Relaxed structures from a DFT study of Na on Si's site in Si (Fd-3m)

They can include metastable forms and reference structures, such as a clean host or a free molecule. Learned potentials proposed many of the starting structures, and made any amorphous part.

A periodic cell (NaSi127, charge -2, net moment 1 μB), relaxed in r2SCAN:
128
Lattice="10.8887 -10.8887 0 10.8887 0 10.8887 0 -10.8887 10.8887" pbc="T T T"
Na 12.064 -10.696 1.369
Si 7.499 -6.139 2.032
Si 4.752 -3.393 2.03
Si 10.137 -8.786 2.059
Si 2.804 -1.436 2.764
Si 11.541 -12.978 3.445
Si 8.834 -10.194 3.386
Si 6.127 -7.487 3.404
Si 3.398 -4.751 3.409
Si 10.2 -11.55 4.744
Si 12.911 -8.835 4.746
Si 7.476 -8.855 4.766
Si 4.758 -6.125 4.755
Si 10.215 -6.116 4.764
Si 2.018 -3.43 4.798
Si 7.485 -3.395 4.754
Si 4.789 -0.656 4.799
Si 8.855 -12.928 6.113
Si 14.29 -12.929 6.124
Si 6.121 -10.206 6.133
Si 11.569 -10.208 6.12
Si 3.406 -7.488 6.131
Si 8.848 -7.488 6.117
Si 6.125 -4.763 6.121
Si 11.578 -15.686 6.169
Si 10.208 -14.294 7.482
Si 7.49 -11.575 7.479
Si 12.933 -11.571 7.486
Si 4.756 -8.858 7.491
Si 10.209 -8.847 7.481
Si 15.654 -8.844 7.482
Si 2.035 -6.158 7.516
Si 7.488 -6.127 7.483
Si 12.935 -6.128 7.48
Si 4.761 -3.4 7.486
Si 10.216 -3.39 7.493
Si 7.519 -0.673 7.517
Si 14.297 -15.662 8.85
Si 8.841 -15.643 8.847
Si 6.119 -12.922 8.847
Si 11.567 -12.93 8.847
Si 17.022 -12.936 8.85
Si 8.845 -10.207 8.847
Si 14.291 -10.206 8.847
Si 6.118 -7.483 8.846
Si 11.568 -7.483 8.847
Si 8.844 -4.757 8.846
Si 11.604 -18.414 8.887
Si 3.358 -10.142 8.875
Si 10.216 -17.015 10.185
Si 7.476 -14.293 10.209
Si 12.93 -14.296 10.202
Si 10.205 -11.569 10.207
Si 15.657 -11.569 10.203
Si 4.75 -11.535 10.173
Si 18.373 -8.851 10.185
Si 7.48 -8.846 10.206
Si 12.93 -8.844 10.206
Si 4.769 -6.123 10.222
Si 10.207 -6.119 10.206
Si 15.654 -6.115 10.207
Si 7.482 -3.408 10.221
Si 12.896 -3.389 10.173
Si 1.953 -8.911 10.298
Si 10.263 -0.589 10.303
Si 8.845 -18.373 11.539
Si 14.268 -18.394 11.499
Si 3.429 -12.958 11.492
Si 19.751 -12.908 11.503
Si 6.138 -15.67 11.581
Si 11.566 -15.656 11.567
Si 17.017 -15.657 11.56
Si 8.84 -12.931 11.571
Si 14.293 -12.932 11.565
Si 6.119 -10.213 11.569
Si 11.569 -10.209 11.572
Si 17.017 -10.204 11.566
Si 8.847 -7.486 11.569
Si 14.291 -7.48 11.569
Si 11.574 -4.759 11.569
Si 12.943 -17.027 12.902
Si 10.207 -14.292 12.927
Si 15.657 -14.296 12.924
Si 7.48 -11.575 12.934
Si 12.933 -11.572 12.93
Si 18.387 -11.58 12.905
Si 4.748 -8.83 12.898
Si 10.206 -8.846 12.932
Si 15.653 -8.845 12.926
Si 7.487 -6.124 12.932
Si 12.936 -6.121 12.933
Si 10.194 -3.384 12.898
Si 14.342 -21.063 14.336
Si 11.555 -18.366 14.269
Si 17.008 -18.385 14.284
Si 8.847 -15.655 14.292
Si 14.283 -15.655 14.28
Si 19.748 -15.645 14.284
Si 6.106 -12.926 14.298
Si 11.566 -12.929 14.294
Si 17.016 -12.922 14.281
Si 8.842 -10.21 14.296
Si 14.291 -10.204 14.294
Si 11.57 -7.483 14.295
Si 15.651 -17.014 15.64
Si 18.376 -14.289 15.64
Si 12.931 -14.291 15.653
Si 10.208 -11.565 15.658
Si 15.653 -11.569 15.653
Si 7.482 -8.849 15.659
Si 12.927 -8.846 15.658
Si 10.21 -6.121 15.658
Si 14.288 -18.379 17.002
Si 19.742 -18.38 17.018
Si 11.567 -15.648 17.022
Si 17.012 -15.65 17.007
Si 8.847 -12.933 17.019
Si 14.279 -12.917 17.024
Si 11.567 -10.206 17.029
Si 17.045 -21.104 17.06
Si 18.373 -17.011 18.369
Si 15.649 -14.287 18.368
Si 12.924 -11.559 18.404
Si 10.209 -8.845 18.397
Si 17.002 -18.367 19.734
Si 14.282 -15.645 19.735
Si 19.773 -21.126 19.775
Si 11.508 -12.88 19.767

A periodic cell (NaSi127, net moment 1 μB), relaxed in r2SCAN:
128
Lattice="10.8887 -10.8887 0 10.8887 0 10.8887 0 -10.8887 10.8887" pbc="T T T"
Na 10.963 -10.542 0.454
Si 7.464 -6.119 2.044
Si 4.756 -3.397 2.046
Si 2.111 -0.711 2.113
Si 10.047 -8.66 2.267
Si 11.573 -12.921 3.411
Si 6.112 -7.489 3.408
Si 3.39 -4.756 3.408
Si 8.809 -10.215 3.454
Si 10.207 -11.572 4.778
Si 7.45 -8.849 4.793
Si 12.939 -8.842 4.781
Si 4.752 -6.122 4.765
Si 10.194 -6.116 4.774
Si 2.025 -3.409 4.777
Si 7.48 -3.402 4.762
Si 4.744 -0.681 4.754
Si 11.558 -15.655 6.136
Si 8.84 -12.93 6.137
Si 14.278 -12.929 6.127
Si 6.107 -10.213 6.143
Si 11.563 -10.2 6.134
Si 3.395 -7.481 6.135
Si 8.838 -7.488 6.132
Si 6.118 -4.762 6.126
Si 7.429 -0.67 7.441
Si 10.198 -14.296 7.493
Si 7.478 -11.57 7.493
Si 12.919 -11.57 7.488
Si 4.761 -8.847 7.485
Si 10.2 -8.844 7.494
Si 15.642 -8.84 7.491
Si 2.022 -6.13 7.491
Si 7.479 -6.121 7.49
Si 12.924 -6.117 7.491
Si 4.75 -3.406 7.486
Si 10.207 -3.412 7.469
Si 14.28 -15.66 8.848
Si 16.999 -12.929 8.846
Si 14.281 -10.207 8.848
Si 11.626 -18.409 8.888
Si 8.847 -15.663 8.862
Si 6.119 -12.927 8.86
Si 11.559 -12.933 8.853
Si 3.397 -10.154 8.869
Si 8.839 -10.208 8.855
Si 6.114 -7.481 8.851
Si 11.567 -7.485 8.851
Si 8.842 -4.759 8.855
Si 9.67 -1.253 9.656
Si 10.233 -17.027 10.199
Si 7.484 -14.293 10.212
Si 12.922 -14.295 10.207
Si 10.201 -11.569 10.211
Si 15.636 -11.573 10.206
Si 4.76 -11.547 10.196
Si 18.366 -8.856 10.221
Si 7.48 -8.84 10.208
Si 12.922 -8.85 10.211
Si 4.74 -6.138 10.214
Si 10.201 -6.128 10.207
Si 15.648 -6.133 10.209
Si 7.433 -3.44 10.214
Si 12.943 -3.412 10.227
Si 2.017 -8.916 10.28
Si 14.27 -18.399 11.538
Si 8.84 -18.358 11.559
Si 11.566 -15.656 11.577
Si 16.971 -15.679 11.574
Si 6.109 -15.647 11.567
Si 19.663 -13 11.612
Si 3.407 -12.909 11.565
Si 8.84 -12.929 11.577
Si 14.281 -12.936 11.574
Si 6.121 -10.202 11.573
Si 11.559 -10.207 11.577
Si 16.992 -10.21 11.571
Si 8.838 -7.481 11.576
Si 14.28 -7.485 11.573
Si 11.563 -4.77 11.57
Si 12.947 -17.014 12.914
Si 10.205 -14.29 12.929
Si 15.643 -14.293 12.935
Si 7.482 -11.563 12.93
Si 12.923 -11.57 12.931
Si 18.355 -11.556 12.937
Si 4.763 -8.828 12.918
Si 10.199 -8.843 12.934
Si 15.636 -8.847 12.935
Si 7.475 -6.118 12.93
Si 12.922 -6.125 12.936
Si 10.218 -3.408 12.941
Si 14.3 -21.071 14.295
Si 17.012 -18.372 14.294
Si 11.608 -18.331 14.333
Si 8.841 -15.651 14.288
Si 14.285 -15.653 14.3
Si 19.729 -15.652 14.296
Si 6.12 -12.923 14.292
Si 11.564 -12.932 14.297
Si 17.008 -12.935 14.299
Si 8.839 -10.204 14.298
Si 14.281 -10.212 14.299
Si 11.557 -7.483 14.3
Si 10.204 -11.566 15.649
Si 15.654 -17.011 15.654
Si 12.925 -14.29 15.657
Si 18.373 -14.292 15.659
Si 15.649 -11.57 15.654
Si 7.478 -8.844 15.656
Si 12.927 -8.84 15.653
Si 10.196 -6.122 15.66
Si 16.969 -21.084 16.989
Si 14.29 -18.36 17.027
Si 19.735 -18.382 17.026
Si 11.562 -15.66 17.009
Si 17.009 -15.652 17.023
Si 8.838 -12.92 17.013
Si 14.287 -12.927 17.02
Si 11.564 -10.206 17.011
Si 18.376 -17.014 18.378
Si 15.651 -14.285 18.379
Si 12.956 -11.529 18.37
Si 10.235 -8.832 18.383
Si 19.679 -21.072 19.668
Si 17.017 -18.377 19.741
Si 14.296 -15.653 19.742
Si 11.64 -12.97 19.685

A periodic cell (NaSi53, net moment 1 μB), relaxed in r2SCAN with forces of up to 0.11 eV/Å left:
54
Lattice="8.1665 -8.1665 0 8.1665 0 8.1665 0 -8.1665 8.1665" pbc="T T T"
Na 8.672 -7.34 1.67
Si 4.87 -3.516 2.098
Si 2.383 -1.026 2.235
Si 6.884 -5.528 2.477
Si 8.841 -10.263 3.387
Si 6.025 -7.481 3.423
Si 3.393 -4.809 3.421
Si 7.503 -8.822 4.696
Si 10.181 -6.147 4.692
Si 4.693 -6.162 4.847
Si 2.043 -3.439 4.778
Si 4.798 -0.693 4.775
Si 7.515 -3.34 4.852
Si 6.133 -10.203 6.043
Si 8.871 -13.007 6.115
Si 11.587 -10.233 6.114
Si 8.842 -7.485 6.096
Si 6.101 -4.752 6.127
Si 3.318 -7.507 6.183
Si 7.534 -11.545 7.38
Si 4.789 -8.857 7.439
Si 10.212 -8.855 7.438
Si 12.902 -6.168 7.382
Si 10.22 -3.432 7.447
Si 1.841 -6.311 7.541
Si 7.479 -6.123 7.454
Si 4.762 -3.406 7.515
Si 7.659 -0.49 7.528
Si 6.124 -12.928 8.639
Si 11.478 -13.014 8.724
Si 14.366 -10.123 8.728
Si 3.507 -10.309 8.778
Si 8.847 -10.21 8.81
Si 6.131 -7.499 8.82
Si 11.566 -7.488 8.809
Si 8.854 -4.775 8.822
Si 10.218 -11.59 10.129
Si 12.948 -8.854 10.132
Si 4.743 -6.113 10.12
Si 7.475 -3.38 10.123
Si 7.494 -8.854 10.178
Si 10.21 -6.137 10.178
Si 11.626 -15.651 11.549
Si 14.294 -12.933 11.487
Si 11.57 -10.211 11.502
Si 8.84 -12.833 11.587
Si 6.168 -10.21 11.582
Si 8.852 -7.496 11.55
Si 12.936 -11.576 12.848
Si 10.227 -8.863 12.892
Si 7.477 -6.112 12.87
Si 11.559 -12.94 14.207
Si 14.358 -15.672 14.273
Si 8.876 -10.133 14.348

A periodic cell (NaSi53, charge +1), relaxed in HSE06:
54
Lattice="8.1665 -8.1665 0 8.1665 0 8.1665 0 -8.1665 8.1665" pbc="T T T"
Na 8.745 -7.585 1.548
Si 4.766 -3.401 2.079
Si 7.065 -5.694 2.381
Si 2.473 -1.096 2.379
Si 8.831 -10.281 3.421
Si 6.05 -7.5 3.425
Si 3.383 -4.783 3.402
Si 7.51 -8.824 4.737
Si 10.193 -6.141 4.732
Si 4.713 -6.118 4.807
Si 2.05 -3.452 4.808
Si 7.476 -3.36 4.788
Si 4.806 -0.688 4.789
Si 8.841 -13.001 6.137
Si 6.127 -10.208 6.069
Si 11.589 -10.223 6.121
Si 3.335 -7.491 6.136
Si 8.851 -7.48 6.119
Si 6.109 -4.745 6.12
Si 7.52 -11.542 7.424
Si 10.221 -8.851 7.45
Si 4.792 -8.816 7.423
Si 12.909 -6.139 7.429
Si 10.192 -3.423 7.429
Si 7.597 -0.566 7.417
Si 1.873 -6.298 7.5
Si 7.481 -6.111 7.451
Si 4.76 -3.407 7.506
Si 11.486 -13.014 8.731
Si 6.085 -12.874 8.731
Si 3.458 -10.249 8.731
Si 14.359 -10.138 8.737
Si 8.85 -10.196 8.819
Si 6.136 -7.484 8.818
Si 11.565 -7.479 8.818
Si 8.852 -4.767 8.819
Si 10.232 -11.576 10.118
Si 12.95 -8.849 10.126
Si 4.758 -6.102 10.12
Si 7.481 -3.382 10.125
Si 7.499 -8.834 10.172
Si 10.207 -6.125 10.174
Si 14.29 -12.916 11.497
Si 11.583 -10.21 11.496
Si 8.852 -7.481 11.544
Si 11.646 -15.617 11.57
Si 8.884 -12.857 11.568
Si 6.151 -10.18 11.557
Si 12.936 -11.563 12.858
Si 10.238 -8.852 12.859
Si 7.481 -6.096 12.859
Si 11.575 -12.923 14.231
Si 14.343 -15.617 14.27
Si 8.883 -10.154 14.271

A periodic cell (NaSi53, net moment 1 μB), relaxed in HSE06:
54
Lattice="8.1665 -8.1665 0 8.1665 0 8.1665 0 -8.1665 8.1665" pbc="T T T"
Na 9.021 -7.637 1.674
Si 4.663 -3.296 2.098
Si 7.131 -5.785 2.238
Si 2.646 -1.284 2.486
Si 8.848 -10.309 3.427
Si 6.062 -7.493 3.393
Si 3.361 -4.765 3.417
Si 7.513 -8.827 4.698
Si 10.189 -6.151 4.692
Si 4.731 -6.115 4.775
Si 2.01 -3.47 4.848
Si 7.476 -3.363 4.776
Si 4.834 -0.645 4.853
Si 6.132 -10.201 6.046
Si 11.587 -10.224 6.123
Si 3.333 -7.453 6.115
Si 8.852 -7.487 6.099
Si 6.105 -4.741 6.114
Si 8.835 -13.014 6.185
Si 7.488 -11.54 7.437
Si 4.792 -8.796 7.381
Si 7.481 -6.116 7.438
Si 12.9 -6.112 7.44
Si 10.163 -3.426 7.382
Si 10.216 -8.851 7.453
Si 1.857 -6.333 7.542
Si 4.763 -3.399 7.511
Si 7.679 -0.495 7.54
Si 3.407 -10.207 8.641
Si 11.489 -13.021 8.713
Si 14.377 -10.129 8.721
Si 6.028 -12.827 8.768
Si 8.84 -10.197 8.822
Si 6.128 -7.483 8.812
Si 11.561 -7.474 8.822
Si 8.847 -4.763 8.811
Si 10.226 -11.592 10.113
Si 12.953 -8.858 10.119
Si 4.746 -6.109 10.124
Si 7.476 -3.379 10.127
Si 7.486 -8.833 10.179
Si 10.2 -6.119 10.179
Si 8.854 -12.872 11.547
Si 14.292 -12.927 11.501
Si 11.567 -10.205 11.486
Si 11.677 -15.655 11.589
Si 6.128 -10.158 11.584
Si 8.842 -7.476 11.554
Si 12.927 -11.561 12.846
Si 10.228 -8.851 12.872
Si 7.474 -6.1 12.892
Si 11.559 -12.934 14.205
Si 8.831 -10.129 14.279
Si 14.374 -15.619 14.35

A periodic cell (NaSi53, charge -1), relaxed in HSE06:
54
Lattice="8.1665 -8.1665 0 8.1665 0 8.1665 0 -8.1665 8.1665" pbc="T T T"
Na 9.128 -7.784 1.667
Si 7.212 -5.854 2.067
Si 4.552 -3.183 2.177
Si 2.774 -1.407 2.552
Si 6.095 -7.472 3.344
Si 8.871 -10.324 3.426
Si 3.353 -4.773 3.444
Si 7.518 -8.823 4.66
Si 10.187 -6.154 4.659
Si 4.755 -6.136 4.75
Si 7.495 -3.388 4.748
Si 1.984 -3.492 4.876
Si 4.85 -0.615 4.885
Si 6.136 -10.185 6.027
Si 11.581 -10.222 6.115
Si 8.852 -7.488 6.079
Si 3.322 -7.405 6.119
Si 6.102 -4.74 6.098
Si 8.835 -13.019 6.237
Si 10.139 -3.419 7.344
Si 7.46 -11.531 7.449
Si 4.786 -8.776 7.35
Si 10.212 -8.845 7.449
Si 7.481 -6.117 7.425
Si 12.894 -6.085 7.449
Si 4.755 -3.399 7.5
Si 1.861 -6.326 7.619
Si 7.679 -0.502 7.616
Si 3.37 -10.175 8.575
Si 11.502 -13.002 8.704
Si 14.361 -10.145 8.704
Si 5.975 -12.775 8.803
Si 8.835 -10.191 8.825
Si 6.122 -7.48 8.808
Si 11.557 -7.467 8.823
Si 8.846 -4.758 8.804
Si 10.229 -11.588 10.115
Si 12.956 -8.86 10.114
Si 4.743 -6.104 10.128
Si 7.474 -3.375 10.126
Si 7.48 -8.828 10.187
Si 10.195 -6.114 10.184
Si 8.84 -12.901 11.507
Si 14.301 -12.932 11.511
Si 11.554 -10.185 11.489
Si 11.693 -15.674 11.592
Si 6.133 -10.146 11.615
Si 8.834 -7.468 11.568
Si 12.923 -11.553 12.836
Si 10.215 -8.84 12.899
Si 7.473 -6.101 12.93
Si 11.548 -12.935 14.185
Si 8.776 -10.121 14.276
Si 14.383 -15.625 14.404

A periodic cell (NaSi53, charge -2, net moment 1 μB), relaxed in HSE06:
54
Lattice="8.1665 -8.1665 0 8.1665 0 8.1665 0 -8.1665 8.1665" pbc="T T T"
Na 8.32 -6.984 1.419
Si 4.783 -3.447 2.01
Si 2.086 -0.74 2.007
Si 6.706 -5.356 2.791
Si 8.875 -10.244 3.361
Si 6.081 -7.535 3.443
Si 3.423 -4.791 3.407
Si 7.52 -8.882 4.716
Si 10.236 -6.178 4.72
Si 2.03 -3.45 4.746
Si 4.795 -0.693 4.741
Si 4.729 -6.18 4.804
Si 7.525 -3.39 4.81
Si 8.921 -13.018 6.142
Si 11.593 -10.25 6.09
Si 6.148 -10.236 6.09
Si 8.86 -7.515 6.109
Si 6.12 -4.781 6.12
Si 3.351 -7.476 6.179
Si 7.529 -11.61 7.423
Si 4.768 -8.872 7.441
Si 12.953 -6.188 7.418
Si 10.219 -3.425 7.442
Si 10.229 -8.887 7.457
Si 7.488 -6.146 7.466
Si 4.77 -3.432 7.494
Si 1.915 -6.298 7.588
Si 7.637 -0.571 7.587
Si 11.526 -13.006 8.731
Si 14.347 -10.186 8.73
Si 6.114 -12.944 8.751
Si 3.408 -10.231 8.81
Si 8.849 -10.242 8.835
Si 6.129 -7.524 8.83
Si 11.584 -7.506 8.831
Si 8.864 -4.786 8.828
Si 4.749 -6.134 10.149
Si 7.481 -3.401 10.148
Si 10.232 -11.626 10.156
Si 7.487 -8.88 10.202
Si 12.973 -8.884 10.152
Si 10.219 -6.145 10.199
Si 11.592 -15.698 11.526
Si 14.313 -12.966 11.522
Si 11.574 -10.225 11.53
Si 8.886 -12.906 11.617
Si 6.133 -10.261 11.573
Si 8.86 -7.519 11.573
Si 12.947 -11.597 12.878
Si 10.228 -8.881 12.933
Si 7.494 -6.146 12.925
Si 14.36 -15.742 14.301
Si 11.585 -12.967 14.255
Si 8.826 -10.174 14.348

A periodic cell (NaSi53, charge -3), relaxed in HSE06:
54
Lattice="8.1665 -8.1665 0 8.1665 0 8.1665 0 -8.1665 8.1665" pbc="T T T"
Na 8.237 -6.936 1.35
Si 1.957 -0.592 1.918
Si 4.744 -3.409 1.985
Si 6.716 -5.362 2.822
Si 8.954 -10.217 3.347
Si 3.436 -4.795 3.405
Si 6.105 -7.546 3.456
Si 7.55 -8.905 4.712
Si 10.264 -6.203 4.719
Si 2.033 -3.461 4.741
Si 4.808 -0.698 4.734
Si 4.739 -6.187 4.806
Si 7.53 -3.414 4.799
Si 8.936 -13.021 6.136
Si 11.606 -10.264 6.093
Si 6.155 -10.237 6.096
Si 8.869 -7.521 6.11
Si 6.126 -4.789 6.135
Si 3.353 -7.489 6.176
Si 7.528 -11.624 7.428
Si 12.968 -6.186 7.421
Si 4.757 -8.89 7.454
Si 10.238 -8.896 7.459
Si 7.499 -6.154 7.476
Si 4.778 -3.438 7.519
Si 10.233 -3.409 7.453
Si 1.888 -6.335 7.58
Si 7.663 -0.546 7.559
Si 11.52 -13.04 8.728
Si 14.38 -10.173 8.723
Si 6.1 -12.931 8.787
Si 8.854 -10.253 8.834
Si 6.126 -7.53 8.831
Si 11.596 -7.511 8.83
Si 8.873 -4.78 8.829
Si 3.354 -10.178 8.865
Si 10.235 -11.644 10.155
Si 7.488 -8.89 10.199
Si 12.994 -8.884 10.152
Si 4.737 -6.162 10.168
Si 10.228 -6.147 10.196
Si 7.515 -3.378 10.163
Si 11.578 -15.768 11.52
Si 14.318 -12.961 11.506
Si 11.587 -10.237 11.519
Si 8.903 -12.937 11.621
Si 6.136 -10.278 11.569
Si 8.861 -7.521 11.565
Si 12.956 -11.602 12.882
Si 10.233 -8.891 12.918
Si 7.493 -6.145 12.919
Si 14.356 -15.756 14.288
Si 11.589 -12.968 14.262
Si 8.826 -10.184 14.336

A periodic cell (NaSi53, charge -1), relaxed in HSE06:
54
Lattice="8.1665 -8.1665 0 8.1665 0 8.1665 0 -8.1665 8.1665" pbc="T T T"
Na 8.858 -7.49 1.634
Si 4.76 -3.405 1.955
Si 7.042 -5.679 2.413
Si 2.5 -1.134 2.427
Si 8.816 -10.288 3.417
Si 6.045 -7.515 3.414
Si 3.406 -4.759 3.362
Si 7.493 -8.838 4.719
Si 10.203 -6.128 4.719
Si 4.707 -6.138 4.771
Si 2.028 -3.461 4.776
Si 7.497 -3.344 4.773
Si 4.82 -0.668 4.771
Si 6.124 -10.21 6.072
Si 11.578 -10.217 6.085
Si 8.848 -7.484 6.096
Si 3.325 -7.439 6.149
Si 6.113 -4.755 6.084
Si 8.892 -13.011 6.152
Si 7.521 -11.567 7.408
Si 10.217 -8.852 7.441
Si 4.767 -8.811 7.407
Si 12.929 -6.156 7.405
Si 7.479 -6.115 7.44
Si 10.174 -3.401 7.407
Si 4.762 -3.403 7.466
Si 1.883 -6.288 7.582
Si 7.642 -0.518 7.583
Si 11.515 -12.985 8.705
Si 6.093 -12.9 8.721
Si 3.433 -10.236 8.721
Si 14.343 -10.155 8.706
Si 8.842 -10.204 8.812
Si 6.129 -7.491 8.811
Si 11.566 -7.478 8.81
Si 8.853 -4.766 8.811
Si 10.235 -11.58 10.119
Si 12.948 -8.866 10.118
Si 4.753 -6.098 10.118
Si 7.466 -3.384 10.119
Si 7.488 -8.845 10.177
Si 10.205 -6.127 10.176
Si 14.3 -12.933 11.511
Si 6.115 -10.216 11.526
Si 11.566 -10.199 11.511
Si 11.652 -15.617 11.579
Si 8.88 -12.847 11.579
Si 8.846 -7.487 11.553
Si 12.932 -11.567 12.859
Si 10.217 -8.849 12.903
Si 7.482 -6.117 12.903
Si 11.571 -12.925 14.238
Si 14.369 -15.692 14.314
Si 8.806 -10.125 14.316

A periodic cell (NaSi53, charge +1), relaxed in HSE06:
54
Lattice="8.1665 -8.1665 0 8.1665 0 8.1665 0 -8.1665 8.1665" pbc="T T T"
Si 4.765 -3.4 2.072
Si 7.192 -5.833 2.29
Si 2.333 -0.974 2.29
Si 8.818 -10.255 3.423
Si 6.076 -7.512 3.422
Si 3.388 -4.78 3.406
Si 7.496 -8.835 4.749
Si 10.199 -6.135 4.747
Si 4.75 -6.122 4.779
Si 2.045 -3.417 4.778
Si 7.484 -3.385 4.778
Si 4.78 -0.68 4.779
Si 8.821 -12.928 6.106
Si 6.126 -10.205 6.099
Si 11.571 -10.21 6.128
Si 3.405 -7.511 6.106
Si 8.848 -7.486 6.12
Si 6.123 -4.761 6.13
Si 2.189 -5.978 7.323
Si 7.348 -0.818 7.336
Si 7.5 -11.54 7.462
Si 4.792 -8.832 7.463
Si 10.209 -8.845 7.469
Si 7.488 -6.125 7.468
Si 12.905 -6.136 7.463
Si 4.763 -3.402 7.481
Si 10.197 -3.428 7.462
Si 6.099 -12.901 8.768
Si 11.586 -12.914 8.84
Si 3.432 -10.234 8.767
Si 8.851 -10.196 8.84
Si 14.275 -10.225 8.84
Si 6.138 -7.482 8.84
Si 11.559 -7.487 8.84
Si 8.844 -4.772 8.839
Na 8.853 -15.646 9.077
Si 10.213 -11.557 10.178
Si 12.92 -8.851 10.178
Si 7.492 -8.842 10.193
Si 4.775 -6.121 10.178
Si 10.205 -6.126 10.191
Si 7.482 -3.412 10.179
Si 11.615 -15.628 11.586
Si 8.874 -12.885 11.586
Si 14.291 -12.93 11.556
Si 6.142 -10.189 11.573
Si 11.571 -10.208 11.556
Si 8.848 -7.484 11.556
Si 12.932 -11.568 12.905
Si 10.208 -8.845 12.901
Si 7.487 -6.126 12.901
Si 14.292 -15.628 14.275
Si 11.568 -12.932 14.264
Si 8.873 -10.207 14.275

A periodic cell (NaSi53, net moment 1 μB), relaxed in HSE06:
54
Lattice="8.1665 -8.1665 0 8.1665 0 8.1665 0 -8.1665 8.1665" pbc="T T T"
Si 7.482 -6.115 2.001
Si 4.781 -3.42 2.018
Si 2.659 -1.287 2.659
Si 8.777 -10.236 3.448
Si 6.116 -7.437 3.37
Si 3.381 -4.741 3.401
Si 7.456 -8.795 4.744
Si 4.744 -6.109 4.743
Si 10.16 -6.086 4.745
Si 7.469 -3.378 4.741
Si 2.008 -3.414 4.787
Si 4.77 -0.645 4.782
Si 8.797 -12.925 6.131
Si 6.108 -10.183 6.104
Si 11.553 -10.192 6.121
Si 3.374 -7.458 6.108
Si 8.833 -7.467 6.12
Si 6.098 -4.735 6.108
Si 2.068 -6.036 7.403
Si 7.407 -0.694 7.406
Si 7.459 -11.541 7.473
Si 4.757 -8.805 7.454
Si 10.195 -8.829 7.473
Si 7.464 -6.097 7.457
Si 12.906 -6.096 7.47
Si 4.747 -3.381 7.481
Si 10.168 -3.389 7.451
Si 6.139 -12.946 8.826
Si 11.547 -12.906 8.821
Si 3.442 -10.245 8.778
Si 8.832 -10.191 8.836
Si 14.273 -10.181 8.818
Si 6.121 -7.468 8.835
Si 11.555 -7.466 8.836
Si 8.833 -4.754 8.835
Na 9.327 -16.137 9.22
Si 10.188 -11.557 10.19
Si 7.47 -8.835 10.194
Si 12.927 -8.819 10.187
Si 4.753 -6.099 10.167
Si 10.199 -6.105 10.194
Si 7.466 -3.383 10.167
Si 8.804 -12.915 11.536
Si 11.551 -10.181 11.541
Si 11.598 -15.573 11.611
Si 14.272 -12.905 11.552
Si 6.099 -10.183 11.564
Si 8.832 -7.468 11.553
Si 12.907 -11.54 12.902
Si 10.193 -8.827 12.908
Si 7.467 -6.106 12.898
Si 14.285 -15.606 14.295
Si 11.548 -12.907 14.269
Si 8.82 -10.175 14.272

A periodic cell (NaSi53, charge +1), relaxed in DD-RSH-CAM:
54
Lattice="8.1665 -8.1665 0 8.1665 0 8.1665 0 -8.1665 8.1665" pbc="T T T"
Na 8.743 -7.586 1.555
Si 4.766 -3.401 2.078
Si 7.065 -5.694 2.381
Si 2.472 -1.096 2.379
Si 8.83 -10.281 3.421
Si 6.05 -7.502 3.424
Si 3.383 -4.783 3.403
Si 7.51 -8.824 4.736
Si 10.193 -6.141 4.731
Si 4.712 -6.12 4.808
Si 2.048 -3.454 4.809
Si 7.478 -3.36 4.789
Si 4.806 -0.686 4.79
Si 8.843 -13.004 6.139
Si 6.127 -10.207 6.069
Si 11.59 -10.224 6.121
Si 3.331 -7.489 6.138
Si 8.851 -7.48 6.12
Si 6.108 -4.745 6.12
Si 7.522 -11.541 7.422
Si 10.222 -8.851 7.449
Si 4.792 -8.814 7.422
Si 12.908 -6.141 7.428
Si 10.191 -3.424 7.428
Si 7.603 -0.559 7.422
Si 1.865 -6.306 7.507
Si 7.48 -6.11 7.451
Si 4.76 -3.407 7.508
Si 11.483 -13.018 8.726
Si 6.085 -12.874 8.728
Si 3.458 -10.249 8.728
Si 14.362 -10.135 8.733
Si 8.851 -10.196 8.819
Si 6.136 -7.483 8.819
Si 11.565 -7.48 8.819
Si 8.852 -4.767 8.819
Si 10.233 -11.577 10.116
Si 12.951 -8.85 10.125
Si 4.757 -6.1 10.117
Si 7.48 -3.381 10.123
Si 7.499 -8.834 10.171
Si 10.207 -6.125 10.173
Si 14.29 -12.915 11.497
Si 11.584 -10.21 11.496
Si 8.852 -7.481 11.545
Si 11.646 -15.616 11.569
Si 8.886 -12.857 11.567
Si 6.151 -10.18 11.558
Si 12.936 -11.563 12.858
Si 10.239 -8.851 12.859
Si 7.481 -6.095 12.859
Si 11.575 -12.923 14.23
Si 14.345 -15.617 14.271
Si 8.883 -10.152 14.272

A periodic cell (NaSi53, net moment 1 μB), relaxed in DD-RSH-CAM:
54
Lattice="8.1665 -8.1665 0 8.1665 0 8.1665 0 -8.1665 8.1665" pbc="T T T"
Na 9.021 -7.638 1.681
Si 4.662 -3.295 2.098
Si 7.131 -5.785 2.235
Si 2.646 -1.285 2.488
Si 8.847 -10.309 3.426
Si 6.063 -7.495 3.391
Si 3.362 -4.766 3.419
Si 7.514 -8.826 4.698
Si 10.188 -6.152 4.691
Si 4.732 -6.118 4.776
Si 2.01 -3.47 4.849
Si 7.479 -3.364 4.777
Si 4.834 -0.644 4.854
Si 6.132 -10.2 6.046
Si 11.588 -10.226 6.123
Si 8.851 -7.487 6.1
Si 3.329 -7.45 6.117
Si 6.103 -4.74 6.115
Si 8.836 -13.017 6.188
Si 7.49 -11.539 7.436
Si 4.793 -8.793 7.379
Si 7.48 -6.115 7.437
Si 12.9 -6.113 7.439
Si 10.16 -3.426 7.38
Si 10.217 -8.851 7.452
Si 4.762 -3.399 7.514
Si 7.687 -0.486 7.548
Si 1.848 -6.341 7.55
Si 3.405 -10.205 8.638
Si 11.485 -13.024 8.707
Si 14.38 -10.125 8.715
Si 6.026 -12.824 8.764
Si 8.841 -10.197 8.823
Si 6.128 -7.483 8.813
Si 11.561 -7.475 8.823
Si 8.847 -4.763 8.812
Si 10.229 -11.593 10.111
Si 12.955 -8.86 10.116
Si 4.744 -6.107 10.121
Si 7.474 -3.377 10.124
Si 7.487 -8.834 10.179
Si 10.2 -6.119 10.178
Si 8.856 -12.873 11.545
Si 14.292 -12.927 11.501
Si 11.567 -10.205 11.485
Si 11.677 -15.654 11.588
Si 6.129 -10.159 11.586
Si 8.842 -7.477 11.555
Si 12.927 -11.561 12.845
Si 10.228 -8.851 12.872
Si 7.473 -6.1 12.892
Si 11.559 -12.934 14.205
Si 8.828 -10.125 14.281
Si 14.377 -15.621 14.353
